Relaxed structures from a DFT study of interstitial Cu in ZrO2 (Pca21)

They can include metastable forms and reference structures, such as a clean host or a free molecule. Learned potentials proposed many of the starting structures, and made any amorphous part.

A periodic cell (CuO64Zr32, net moment 1 μB), relaxed in DD-RSH-CAM:
97
Lattice="10.5722 0 0 5.2861 -10.1442 0 5.2861 0 -10.1948" pbc="T T T"
Zr 18.675 -6.283 -10.181
Zr 16.027 -3.896 -10.182
Zr 8.091 -1.19 -10.182
Zr 13.397 -1.192 -10.192
Zr 13.354 -6.314 -10.141
O 14.672 -10.006 -8.936
O 19.966 -9.966 -8.946
O 17.334 -5.242 -8.916
O 12.066 -5.138 -8.913
O 9.396 -4.879 -8.939
O 14.694 -4.918 -8.908
O 12.002 -0.186 -8.926
O 6.731 -0.124 -8.924
O 11.43 -7.671 -8.685
O 16.58 -7.93 -8.427
O 8.688 -7.297 -8.378
O 13.976 -7.301 -8.397
O 6.037 -2.857 -8.414
O 11.311 -2.839 -8.401
O 8.652 -2.215 -8.401
O 13.971 -2.207 -8.422
Zr 10.456 -6.077 -7.661
Zr 13.026 -8.955 -7.577
Zr 18.197 -8.973 -7.642
Zr 15.698 -6.259 -7.631
Zr 7.76 -3.873 -7.631
Zr 13.099 -3.84 -7.625
Zr 5.159 -1.207 -7.613
Zr 10.395 -1.196 -7.644
Cu 10.206 -8.636 -7.496
O 9.079 -10.043 -6.381
O 14.427 -9.986 -6.364
O 6.496 -5.253 -6.373
O 11.791 -5.207 -6.362
O 9.154 -4.894 -6.387
O 14.421 -4.921 -6.366
O 11.738 -0.155 -6.381
O 6.579 -0.356 -6.254
O 7.195 -7.933 -5.873
O 9.891 -7.263 -5.878
O 15.15 -7.291 -5.857
O 12.498 -2.849 -5.854
O 4.568 -2.266 -5.872
O 9.86 -2.227 -5.853
O 12.538 -7.94 -5.821
O 7.238 -2.922 -5.83
Zr 16.008 -8.962 -5.081
Zr 8.135 -6.285 -5.115
Zr 13.41 -6.262 -5.072
Zr 5.485 -3.902 -5.084
Zr 10.753 -3.871 -5.067
Zr 8.123 -1.218 -5.079
Zr 13.397 -1.222 -5.071
Zr 10.825 -8.994 -5.031
O 9.421 -10.029 -3.82
O 14.7 -10.017 -3.817
O 6.779 -5.259 -3.815
O 12.058 -5.23 -3.813
O 9.412 -4.931 -3.819
O 14.705 -4.934 -3.817
O 6.793 -0.16 -3.768
O 12.055 -0.173 -3.841
O 8.702 -7.33 -3.369
O 6.033 -7.944 -3.324
O 11.346 -7.911 -3.276
O 13.979 -7.312 -3.327
O 6.038 -2.869 -3.308
O 11.329 -2.862 -3.31
O 8.689 -2.26 -3.297
O 3.4 -2.249 -3.306
Zr 7.802 -8.97 -2.59
Zr 13.078 -8.942 -2.516
Zr 5.151 -6.278 -2.546
Zr 10.413 -6.273 -2.527
Zr 7.787 -3.912 -2.535
Zr 13.076 -3.895 -2.523
Zr 5.154 -1.211 -2.532
Zr 10.42 -1.22 -2.545
O 9.121 -9.997 -1.281
O 14.424 -10.007 -1.283
O 6.462 -5.234 -1.257
O 11.758 -5.241 -1.264
O 3.831 -4.935 -1.27
O 9.098 -4.949 -1.257
O 1.212 -0.182 -1.295
O 6.482 -0.162 -1.258
O 7.214 -7.927 -0.867
O 4.533 -7.328 -0.817
O 9.83 -7.314 -0.768
O 1.923 -2.861 -0.757
O 7.206 -2.84 -0.774
O 4.559 -2.216 -0.762
O 9.852 -2.239 -0.765
O 12.49 -7.934 -0.738
Zr 5.494 -8.954 -0.095
Zr 10.711 -8.977 -0.012
Zr 5.477 -3.85 -0.007

A periodic cell (CuO64Zr32, charge -1), relaxed in DD-RSH-CAM:
97
Lattice="10.5722 0 0 5.2861 -10.1442 0 5.2861 0 -10.1948" pbc="T T T"
Zr 16.007 -8.978 -10.19
Zr 18.69 -6.29 -10.16
Zr 16.006 -3.91 -10.16
Zr 10.755 -3.857 -10.145
Zr 13.276 -6.399 -10.045
O 14.69 -10.026 -8.954
O 19.985 -9.98 -8.972
O 11.581 -7.535 -8.931
O 17.352 -5.258 -8.89
O 12.098 -5.092 -8.868
O 9.417 -4.936 -8.904
O 14.711 -4.936 -8.871
O 12.025 -0.184 -8.918
O 6.739 -0.123 -8.949
O 16.604 -7.932 -8.402
O 6.035 -2.862 -8.391
O 11.312 -2.822 -8.374
O 8.656 -2.237 -8.408
O 13.981 -2.213 -8.429
O 8.745 -7.342 -8.332
O 13.996 -7.314 -8.313
Cu 10.279 -8.641 -7.731
Zr 18.222 -8.991 -7.602
Zr 15.713 -6.267 -7.607
Zr 10.479 -6.159 -7.568
Zr 7.771 -3.882 -7.62
Zr 13.122 -3.833 -7.606
Zr 5.158 -1.186 -7.607
Zr 10.385 -1.188 -7.637
Zr 12.944 -8.942 -7.549
O 9.041 -10.093 -6.364
O 14.401 -9.976 -6.377
O 9.175 -4.863 -6.366
O 11.714 -0.149 -6.383
O 6.513 -5.26 -6.345
O 11.818 -5.226 -6.325
O 14.439 -4.911 -6.337
O 6.587 -0.388 -6.261
O 4.567 -2.28 -5.864
O 7.218 -7.946 -5.842
O 15.169 -7.269 -5.819
O 7.248 -2.937 -5.815
O 12.488 -2.858 -5.843
O 9.865 -2.218 -5.828
O 12.562 -7.949 -5.749
O 9.884 -7.144 -5.705
Zr 10.783 -8.957 -5.146
Zr 15.99 -8.96 -5.085
Zr 8.126 -6.266 -5.076
Zr 5.492 -3.895 -5.064
Zr 10.745 -3.888 -5.052
Zr 8.111 -1.214 -5.072
Zr 13.384 -1.243 -5.053
Zr 13.415 -6.245 -5.044
O 12.024 -0.189 -3.861
O 9.402 -10.015 -3.846
O 14.677 -10.012 -3.827
O 6.765 -5.255 -3.767
O 12.055 -5.224 -3.785
O 9.396 -4.907 -3.776
O 14.702 -4.925 -3.79
O 6.761 -0.15 -3.779
O 6.012 -7.958 -3.331
O 11.315 -7.911 -3.251
O 8.665 -7.304 -3.314
O 13.966 -7.297 -3.305
O 6.034 -2.854 -3.3
O 11.324 -2.862 -3.301
O 8.671 -2.258 -3.269
O 3.392 -2.243 -3.287
Zr 7.815 -8.994 -2.635
Zr 5.156 -1.188 -2.55
Zr 10.396 -1.228 -2.558
Zr 13.042 -8.932 -2.534
Zr 5.151 -6.285 -2.531
Zr 10.378 -6.291 -2.491
Zr 7.785 -3.921 -2.479
Zr 13.063 -3.897 -2.496
O 9.133 -10.003 -1.302
O 14.428 -10.008 -1.305
O 1.233 -0.218 -1.328
O 6.488 -0.165 -1.257
O 6.42 -5.236 -1.213
O 11.734 -5.246 -1.24
O 9.069 -4.959 -1.212
O 3.804 -4.948 -1.245
O 7.228 -7.947 -0.961
O 4.517 -7.346 -0.831
O 9.851 -2.25 -0.766
O 4.563 -2.23 -0.761
O 12.491 -7.934 -0.723
O 9.814 -7.321 -0.704
O 1.923 -2.873 -0.734
O 7.202 -2.837 -0.744
Zr 5.541 -8.956 -0.167
Zr 2.826 -1.196 0.001
Zr 8.118 -1.184 0

A periodic cell (CuO64Zr32, charge -2, net moment 1 μB), relaxed in DD-RSH-CAM:
97
Lattice="10.5722 0 0 5.2861 -10.1442 0 5.2861 0 -10.1948" pbc="T T T"
Zr 16.108 -8.973 -10.173
Zr 18.657 -6.269 -10.165
Zr 16.029 -3.888 -10.179
Zr 10.686 -3.847 -10.166
Zr 13.4 -1.186 -10.183
Zr 10.833 -8.973 -10.101
Zr 13.338 -6.174 -10.125
Zr 8.068 -1.158 -10.141
O 14.754 -10.095 -8.903
O 19.944 -9.982 -8.92
O 17.282 -5.268 -8.9
O 11.939 -5.246 -8.852
O 9.347 -4.908 -8.898
O 14.635 -4.857 -8.887
O 12.065 -0.154 -8.935
O 6.609 -0.413 -8.788
O 16.566 -7.95 -8.396
O 8.623 -7.272 -8.372
O 5.969 -2.95 -8.353
O 11.31 -2.858 -8.406
O 8.655 -2.276 -8.391
O 13.92 -2.226 -8.378
O 11.227 -7.966 -8.299
O 13.912 -7.151 -8.19
Zr 13.006 -8.964 -7.678
Zr 18.366 -8.967 -7.649
Zr 15.665 -6.27 -7.622
Zr 10.385 -6.248 -7.611
Zr 7.728 -3.896 -7.624
Zr 13.049 -3.916 -7.62
Zr 5.098 -1.227 -7.619
Zr 10.415 -1.25 -7.607
O 9.111 -10.015 -6.374
O 14.394 -10.017 -6.387
O 9.102 -4.925 -6.353
O 11.769 -0.192 -6.413
O 6.465 -5.257 -6.32
O 11.746 -5.234 -6.33
O 14.405 -4.9 -6.31
O 6.458 -0.155 -6.316
O 7.213 -7.959 -5.892
O 9.84 -7.301 -5.859
O 12.476 -2.862 -5.862
O 12.487 -7.92 -5.787
O 15.144 -7.299 -5.836
O 7.198 -2.861 -5.843
O 4.56 -2.257 -5.807
O 9.841 -2.244 -5.829
Zr 15.989 -8.998 -5.18
Zr 10.755 -8.933 -5.075
Zr 8.085 -6.287 -5.091
Zr 8.071 -1.193 -5.096
Zr 13.4 -1.233 -5.104
Zr 13.426 -6.291 -5.038
Zr 5.446 -3.926 -5.026
Zr 10.744 -3.903 -5.048
O 9.383 -10.02 -3.85
O 12.002 -0.211 -3.88
O 14.673 -10.008 -3.845
O 6.817 -5.241 -3.769
O 12.078 -5.234 -3.791
O 14.747 -4.97 -3.756
O 9.421 -4.949 -3.813
O 6.746 -0.17 -3.798
O 6.003 -7.947 -3.518
O 8.717 -7.357 -3.4
O 11.321 -7.94 -3.276
O 11.302 -2.873 -3.289
O 6.025 -2.837 -3.295
O 3.374 -2.252 -3.315
O 8.659 -2.231 -3.306
O 13.985 -7.322 -3.245
Zr 7.695 -8.951 -2.704
Zr 13.078 -8.979 -2.538
Zr 10.407 -6.287 -2.51
Zr 7.773 -3.869 -2.499
Zr 13.083 -3.905 -2.499
Zr 5.112 -1.189 -2.54
Zr 10.406 -1.202 -2.542
Zr 5.242 -6.412 -2.398
O 14.4 -10.023 -1.3
O 9.137 -9.919 -1.314
O 6.932 -7.575 -1.295
O 11.774 -5.256 -1.255
O 9.155 -4.888 -1.281
O 1.195 -0.157 -1.317
O 6.487 -0.184 -1.272
O 6.42 -5.095 -1.247
O 3.82 -4.933 -1.226
O 4.53 -2.207 -0.781
O 12.501 -7.949 -0.749
O 4.524 -7.311 -0.661
O 9.869 -7.28 -0.742
O 1.894 -2.863 -0.749
O 7.196 -2.821 -0.737
O 9.854 -2.224 -0.747
Cu 8.146 -8.663 -0.032

A periodic cell (CuO64Zr32, charge -3), relaxed in DD-RSH-CAM:
97
Lattice="10.5722 0 0 5.2861 -10.1442 0 5.2861 0 -10.1948" pbc="T T T"
Zr 16.032 -8.902 -10.151
Cu 13.42 -8.71 -10.189
Zr 18.669 -6.261 -10.177
Zr 10.708 -3.854 -10.177
Zr 13.38 -1.157 -10.183
Zr 10.845 -8.994 -10.114
Zr 13.434 -6.262 -10.102
Zr 8.058 -1.165 -10.131
O 14.728 -10.133 -8.881
O 19.924 -9.975 -8.92
O 17.3 -5.263 -8.904
O 11.976 -5.247 -8.895
O 9.37 -4.91 -8.903
O 14.661 -4.857 -8.896
O 12.04 -0.148 -8.923
O 6.594 -0.426 -8.787
O 16.53 -7.933 -8.355
O 8.625 -7.268 -8.372
O 5.972 -2.949 -8.352
O 11.314 -2.869 -8.402
O 8.664 -2.292 -8.376
O 13.917 -2.223 -8.38
O 11.248 -7.965 -8.304
O 13.875 -7.036 -8.052
Zr 18.358 -8.962 -7.657
Zr 13.053 -8.929 -7.693
Zr 10.407 -6.248 -7.629
Zr 15.684 -6.23 -7.589
Zr 7.738 -3.892 -7.623
Zr 13.062 -3.928 -7.641
Zr 5.096 -1.216 -7.626
Zr 10.426 -1.248 -7.611
O 9.117 -9.994 -6.374
O 14.416 -9.991 -6.381
O 11.76 -5.221 -6.352
O 9.119 -4.916 -6.36
O 11.78 -0.18 -6.41
O 6.484 -5.237 -6.308
O 14.431 -4.853 -6.292
O 6.474 -0.141 -6.321
O 7.228 -7.943 -5.89
O 9.864 -7.284 -5.863
O 12.488 -2.848 -5.876
O 12.507 -7.913 -5.772
O 15.178 -7.266 -5.796
O 7.209 -2.846 -5.838
O 4.577 -2.23 -5.802
O 9.85 -2.225 -5.822
Zr 16.008 -8.987 -5.17
Zr 10.773 -8.924 -5.078
Zr 8.107 -6.275 -5.088
Zr 10.758 -3.886 -5.064
Zr 8.074 -1.168 -5.099
Zr 13.409 -1.22 -5.105
Zr 13.446 -6.28 -5.047
Zr 5.459 -3.897 -5.013
O 12.015 -0.192 -3.892
O 9.399 -10.006 -3.842
O 14.681 -9.991 -3.844
O 6.832 -5.226 -3.773
O 12.097 -5.209 -3.815
O 14.764 -4.959 -3.75
O 9.424 -4.913 -3.823
O 6.756 -0.151 -3.799
O 6.015 -7.938 -3.501
O 8.729 -7.343 -3.402
O 11.332 -7.92 -3.285
O 11.304 -2.858 -3.302
O 6.023 -2.818 -3.284
O 3.377 -2.24 -3.328
O 8.647 -2.215 -3.308
O 13.989 -7.301 -3.238
Zr 7.714 -8.946 -2.693
Zr 13.068 -8.953 -2.521
Zr 10.439 -6.248 -2.527
Zr 7.784 -3.863 -2.492
Zr 13.099 -3.89 -2.503
Zr 5.121 -1.165 -2.511
Zr 10.399 -1.195 -2.548
Zr 5.257 -6.397 -2.394
O 14.394 -10.011 -1.3
O 9.126 -9.879 -1.299
O 6.977 -7.582 -1.272
O 11.818 -5.216 -1.282
O 6.441 -5.092 -1.261
O 9.168 -4.836 -1.275
O 1.179 -0.188 -1.347
O 6.475 -0.156 -1.267
O 3.845 -4.913 -1.228
O 9.993 -7.109 -0.766
O 1.891 -2.857 -0.761
O 4.531 -2.2 -0.778
O 12.514 -7.923 -0.746
O 4.55 -7.294 -0.663
O 7.191 -2.802 -0.737
O 9.85 -2.204 -0.742
Zr 10.75 -3.876 -0.003

A periodic cell (CuO64Zr32, charge +1), relaxed in HSE06:
97
Lattice="10.5722 0 0 5.2861 -10.1442 0 5.2861 0 -10.1948" pbc="T T T"
Zr 10.686 -8.961 -10.188
Zr 8.069 -1.245 -10.188
Cu 13.712 -8.615 -10.005
O 14.667 -9.984 -8.947
O 19.932 -9.978 -8.921
O 17.271 -5.251 -8.929
O 11.975 -5.218 -8.919
O 9.343 -4.901 -8.926
O 14.619 -4.885 -8.937
O 6.7 -0.205 -8.889
O 12.037 -0.174 -8.93
O 11.251 -7.95 -8.381
O 16.588 -7.947 -8.402
O 8.63 -7.278 -8.397
O 13.87 -7.26 -8.357
O 5.991 -2.882 -8.398
O 11.272 -2.857 -8.389
O 8.632 -2.227 -8.402
O 13.921 -2.208 -8.382
Zr 15.665 -6.279 -7.668
Zr 18.346 -8.959 -7.629
Zr 10.377 -6.265 -7.644
Zr 7.738 -3.905 -7.645
Zr 13.026 -3.87 -7.627
Zr 5.106 -1.203 -7.65
Zr 10.386 -1.199 -7.643
Zr 12.965 -8.966 -7.529
O 9.11 -9.992 -6.37
O 14.381 -10.001 -6.368
O 6.463 -5.269 -6.38
O 11.754 -5.258 -6.374
O 9.106 -4.915 -6.374
O 14.405 -4.905 -6.383
O 11.749 -0.184 -6.387
O 6.444 -0.175 -6.346
O 15.102 -7.302 -5.88
O 7.192 -7.963 -5.833
O 12.449 -7.946 -5.79
O 9.822 -7.29 -5.85
O 7.187 -2.887 -5.843
O 12.47 -2.889 -5.834
O 4.545 -2.225 -5.846
O 9.831 -2.222 -5.849
Zr 10.684 -8.961 -5.071
Zr 15.99 -8.968 -5.123
Zr 8.066 -6.271 -5.1
Zr 13.368 -6.25 -5.103
Zr 5.426 -3.905 -5.11
Zr 10.704 -3.905 -5.096
Zr 8.069 -1.218 -5.088
Zr 13.363 -1.215 -5.112
O 9.325 -9.99 -3.835
O 14.635 -9.983 -3.831
O 6.701 -5.259 -3.825
O 11.984 -5.269 -3.828
O 9.342 -4.919 -3.827
O 14.634 -4.917 -3.832
O 6.698 -0.187 -3.829
O 11.977 -0.203 -3.843
O 5.98 -7.952 -3.337
O 11.267 -7.971 -3.257
O 8.641 -7.302 -3.304
O 13.929 -7.287 -3.312
O 5.992 -2.873 -3.303
O 11.269 -2.885 -3.29
O 3.349 -2.222 -3.301
O 8.639 -2.203 -3.287
Zr 7.719 -8.983 -2.627
Zr 13.068 -8.981 -2.591
Zr 5.107 -6.277 -2.551
Zr 7.734 -3.875 -2.577
Zr 13.031 -3.905 -2.572
Zr 5.102 -1.196 -2.564
Zr 10.407 -1.192 -2.551
Zr 10.389 -6.283 -2.547
O 9.13 -9.99 -1.312
O 14.426 -9.967 -1.28
O 11.765 -5.267 -1.278
O 6.467 -5.209 -1.284
O 3.834 -4.893 -1.284
O 9.132 -4.867 -1.297
O 6.538 -0.222 -1.297
O 1.201 -0.146 -1.274
O 7.088 -7.805 -0.861
O 12.529 -7.944 -0.772
O 1.911 -2.888 -0.76
O 4.556 -2.198 -0.752
O 4.54 -7.271 -0.749
O 9.832 -7.279 -0.696
O 7.21 -2.889 -0.731
O 9.865 -2.196 -0.737
Zr 10.924 -8.982 -0.017
Zr 13.377 -6.238 -0.004
Zr 8.043 -6.077 -0.02
Zr 5.416 -3.865 0
Zr 10.736 -3.891 -0.008
Zr 8.108 -1.215 -0.011

A periodic cell (CuO64Zr32, charge +2, net moment 1 μB), relaxed in DD-RSH-CAM:
97
Lattice="10.5722 0 0 5.2861 -10.1442 0 5.2861 0 -10.1948" pbc="T T T"
Zr 13.379 -6.262 -10.187
Zr 18.658 -6.294 -10.166
Zr 8.086 -1.184 -10.177
Zr 13.381 -1.211 -10.171
O 14.683 -9.979 -8.899
O 20.098 -9.982 -8.883
O 12.009 -5.208 -8.917
O 17.301 -5.244 -8.913
O 9.358 -4.875 -8.928
O 14.65 -4.886 -8.926
O 11.995 -0.173 -8.929
O 6.804 -0.102 -8.925
O 16.471 -7.883 -8.455
O 6.034 -2.874 -8.46
O 11.289 -7.842 -8.434
O 8.616 -7.313 -8.364
O 13.901 -7.26 -8.414
O 11.295 -2.847 -8.428
O 8.646 -2.227 -8.423
O 13.957 -2.212 -8.419
Zr 10.438 -6.069 -7.662
Zr 13.099 -8.938 -7.607
Zr 18 -8.899 -7.619
Zr 15.649 -6.2 -7.631
Zr 7.753 -3.888 -7.649
Zr 13.042 -3.849 -7.636
Zr 5.156 -1.329 -7.601
Zr 10.365 -1.224 -7.63
Cu 10.008 -8.757 -7.435
O 8.94 -9.973 -6.433
O 6.452 -5.19 -6.368
O 11.744 -5.172 -6.359
O 9.105 -4.944 -6.374
O 14.382 -4.893 -6.362
O 11.601 -0.084 -6.36
O 6.321 -0.04 -6.379
O 14.302 -10.02 -6.334
O 9.907 -7.396 -5.994
O 17.684 -7.865 -5.855
O 15.103 -7.289 -5.891
O 7.135 -2.779 -5.938
O 12.451 -2.787 -5.897
O 9.802 -2.251 -5.869
O 4.527 -2.229 -5.87
O 12.509 -7.897 -5.817
Zr 8.079 -6.264 -5.092
Zr 13.395 -6.261 -5.067
Zr 5.439 -3.883 -5.075
Zr 10.741 -3.845 -5.054
Zr 8.082 -1.224 -5.056
Zr 13.362 -1.183 -5.082
Zr 15.95 -8.912 -5.013
Zr 10.816 -8.889 -4.864
O 9.426 -10.018 -3.812
O 14.699 -10.009 -3.766
O 6.777 -5.23 -3.831
O 12.052 -5.218 -3.808
O 9.397 -4.922 -3.826
O 14.705 -4.923 -3.802
O 6.8 -0.124 -3.797
O 12.064 -0.132 -3.833
O 8.761 -7.359 -3.434
O 6.06 -7.91 -3.286
O 14.007 -7.326 -3.331
O 6.062 -2.835 -3.346
O 11.336 -2.841 -3.324
O 8.694 -2.252 -3.333
O 3.4 -2.241 -3.34
O 11.391 -7.885 -3.219
Zr 7.801 -8.949 -2.562
Zr 13.123 -8.95 -2.474
Zr 5.137 -6.264 -2.514
Zr 10.42 -6.218 -2.519
Zr 7.785 -3.884 -2.541
Zr 13.087 -3.879 -2.523
Zr 5.142 -1.222 -2.526
Zr 10.434 -1.222 -2.526
O 9.129 -9.982 -1.268
O 6.487 -5.217 -1.27
O 11.774 -5.241 -1.264
O 3.838 -4.933 -1.26
O 9.13 -4.918 -1.282
O 1.222 -0.177 -1.296
O 6.49 -0.167 -1.277
O 14.438 -9.996 -1.22
O 7.205 -7.912 -0.794
O 4.544 -7.317 -0.773
O 9.814 -7.298 -0.803
O 1.908 -2.846 -0.776
O 7.195 -2.83 -0.779
O 4.546 -2.228 -0.791
O 9.832 -2.238 -0.78
O 12.486 -7.948 -0.715
Zr 5.5 -8.977 -0.084
Zr 10.691 -8.977 -0.046
Zr 5.449 -3.861 -0.016
Zr 10.742 -3.896 -0.021

A periodic cell (CuO64Zr32, charge +2, atomic moments summing to 0.9 μB), relaxed in r2SCAN:
97
Lattice="10.5722 0 0 5.2861 -10.1442 0 5.2861 0 -10.1948" pbc="T T T"
Zr 8.071 -1.179 -10.191
O 9.318 -4.815 -8.953
O 14.631 -9.944 -8.914
O 19.986 -9.867 -8.859
O 17.26 -5.265 -8.928
O 11.989 -5.212 -8.947
O 14.618 -4.849 -8.937
O 11.946 -0.209 -8.939
O 6.715 -0.128 -8.912
O 16.474 -7.926 -8.421
O 11.322 -7.818 -8.448
O 13.894 -7.233 -8.386
O 5.995 -2.895 -8.409
O 11.269 -2.884 -8.385
O 8.603 -2.169 -8.359
O 13.922 -2.139 -8.372
O 8.61 -7.231 -8.328
Zr 18.063 -8.933 -7.668
Zr 15.659 -6.2 -7.658
Zr 10.43 -6.03 -7.701
Zr 7.745 -3.886 -7.664
Zr 13.057 -3.848 -7.66
Zr 10.374 -1.208 -7.656
Zr 13.107 -8.949 -7.627
Zr 5.159 -1.268 -7.625
Cu 10.007 -8.655 -7.437
O 9.086 -9.917 -6.375
O 6.496 -5.244 -6.384
O 11.795 -5.216 -6.379
O 9.154 -4.89 -6.383
O 14.427 -4.865 -6.379
O 11.721 -0.162 -6.37
O 14.405 -9.965 -6.35
O 6.47 -0.169 -6.338
O 9.939 -7.341 -5.964
O 15.138 -7.257 -5.853
O 7.192 -2.866 -5.855
O 12.531 -7.959 -5.799
O 17.733 -7.93 -5.844
O 12.495 -2.848 -5.84
O 4.567 -2.187 -5.837
O 9.846 -2.198 -5.827
Zr 15.973 -8.946 -5.064
Zr 8.079 -6.262 -5.135
Zr 13.386 -6.257 -5.103
Zr 5.442 -3.896 -5.102
Zr 10.741 -3.862 -5.083
Zr 8.087 -1.201 -5.095
Zr 13.366 -1.183 -5.096
Zr 10.811 -8.971 -4.929
O 9.38 -10 -3.804
O 14.653 -9.975 -3.789
O 6.726 -5.282 -3.85
O 12 -5.265 -3.828
O 9.351 -4.902 -3.847
O 14.651 -4.898 -3.827
O 6.751 -0.187 -3.784
O 12.012 -0.184 -3.832
O 8.707 -7.321 -3.4
O 6.013 -7.961 -3.261
O 13.951 -7.281 -3.292
O 6.004 -2.899 -3.287
O 11.29 -2.895 -3.274
O 3.357 -2.211 -3.299
O 8.654 -2.212 -3.289
O 11.331 -7.947 -3.215
Zr 7.79 -8.965 -2.583
Zr 5.129 -6.257 -2.557
Zr 10.411 -6.23 -2.56
Zr 7.776 -3.904 -2.584
Zr 13.072 -3.902 -2.555
Zr 10.418 -1.212 -2.551
Zr 13.101 -8.96 -2.506
Zr 5.132 -1.22 -2.536
O 9.141 -9.961 -1.275
O 6.519 -5.254 -1.291
O 11.804 -5.278 -1.282
O 3.874 -4.893 -1.281
O 9.158 -4.884 -1.297
O 1.239 -0.205 -1.294
O 6.509 -0.195 -1.275
O 14.456 -9.968 -1.232
O 7.224 -7.943 -0.77
O 9.836 -7.265 -0.774
O 7.216 -2.863 -0.755
O 12.506 -7.978 -0.683
O 4.562 -7.272 -0.741
O 1.933 -2.885 -0.734
O 4.563 -2.179 -0.726
O 9.857 -2.19 -0.722
Zr 5.492 -8.967 -0.103
Zr 10.689 -8.978 -0.06
Zr 5.452 -3.869 -0.052
Zr 13.368 -6.27 -0.006
Zr 8.092 -6.247 -0.021
Zr 10.742 -3.903 -0.042
Zr 8.078 -1.207 -0.009

A periodic cell (CuO64Zr32, charge -2, atomic moments summing to 0.8 μB), relaxed in r2SCAN:
97
Lattice="10.5722 0 0 5.2861 -10.1442 0 5.2861 0 -10.1948" pbc="T T T"
Zr 18.673 -6.283 -10.178
Zr 10.732 -3.877 -10.166
Zr 15.996 -3.919 -10.176
Zr 13.265 -6.392 -10.07
O 19.903 -9.882 -8.956
O 6.699 -0.189 -8.987
O 14.623 -9.974 -8.948
O 11.562 -7.583 -8.939
O 17.268 -5.276 -8.913
O 12.043 -5.119 -8.89
O 9.336 -4.867 -8.919
O 14.646 -4.906 -8.887
O 11.976 -0.211 -8.928
O 16.563 -7.97 -8.364
O 8.624 -7.22 -8.351
O 6.012 -2.892 -8.37
O 8.626 -2.19 -8.363
O 13.945 -2.17 -8.399
O 13.959 -7.277 -8.267
O 11.281 -2.853 -8.339
Cu 10.354 -8.645 -7.715
Zr 7.757 -3.894 -7.655
Zr 10.387 -1.17 -7.659
Zr 12.957 -8.98 -7.591
Zr 18.276 -8.984 -7.627
Zr 15.709 -6.258 -7.641
Zr 10.446 -6.179 -7.587
Zr 13.099 -3.855 -7.636
Zr 5.139 -1.164 -7.613
O 14.443 -9.955 -6.381
O 6.537 -5.294 -6.362
O 14.469 -4.886 -6.356
O 9.183 -4.832 -6.358
O 11.759 -0.2 -6.383
O 9.057 -10.102 -6.34
O 11.863 -5.279 -6.331
O 6.621 -0.417 -6.292
O 7.256 -7.987 -5.794
O 15.194 -7.24 -5.785
O 7.261 -2.971 -5.773
O 12.5 -2.915 -5.814
O 4.578 -2.259 -5.808
O 9.889 -2.193 -5.791
O 12.576 -8.003 -5.735
O 9.916 -7.095 -5.6
Zr 10.751 -8.97 -5.171
Zr 15.997 -8.978 -5.117
Zr 13.403 -6.254 -5.086
Zr 8.115 -6.25 -5.084
Zr 5.479 -3.914 -5.087
Zr 10.737 -3.926 -5.088
Zr 13.356 -1.252 -5.07
Zr 8.117 -1.22 -5.087
O 9.359 -9.987 -3.852
O 11.964 -0.229 -3.865
O 14.629 -9.978 -3.832
O 6.711 -5.289 -3.778
O 11.995 -5.278 -3.795
O 9.34 -4.86 -3.772
O 14.641 -4.895 -3.805
O 6.71 -0.191 -3.802
O 5.972 -7.996 -3.302
O 8.624 -7.264 -3.264
O 13.92 -7.268 -3.28
O 5.992 -2.902 -3.252
O 11.292 -2.901 -3.277
O 11.272 -7.962 -3.215
O 3.351 -2.209 -3.234
O 8.625 -2.219 -3.228
Zr 7.794 -9.004 -2.66
Zr 13.03 -8.952 -2.559
Zr 5.126 -6.28 -2.554
Zr 5.143 -1.183 -2.568
Zr 10.389 -1.223 -2.58
Zr 10.369 -6.28 -2.522
Zr 7.763 -3.931 -2.494
Zr 13.047 -3.919 -2.522
O 9.157 -9.966 -1.307
O 14.443 -9.989 -1.31
O 11.762 -5.274 -1.258
O 3.85 -4.902 -1.256
O 1.258 -0.252 -1.346
O 6.512 -0.204 -1.27
O 6.449 -5.282 -1.218
O 9.086 -4.935 -1.215
O 7.249 -7.982 -0.95
O 4.517 -7.327 -0.824
O 12.491 -7.976 -0.704
O 9.831 -7.277 -0.661
O 1.938 -2.912 -0.707
O 7.216 -2.872 -0.708
O 4.589 -2.187 -0.717
O 9.87 -2.213 -0.735
Zr 5.525 -8.971 -0.183
Zr 10.718 -8.982 -0.011
Zr 2.813 -1.193 -0.026
Zr 8.102 -1.178 -0.012
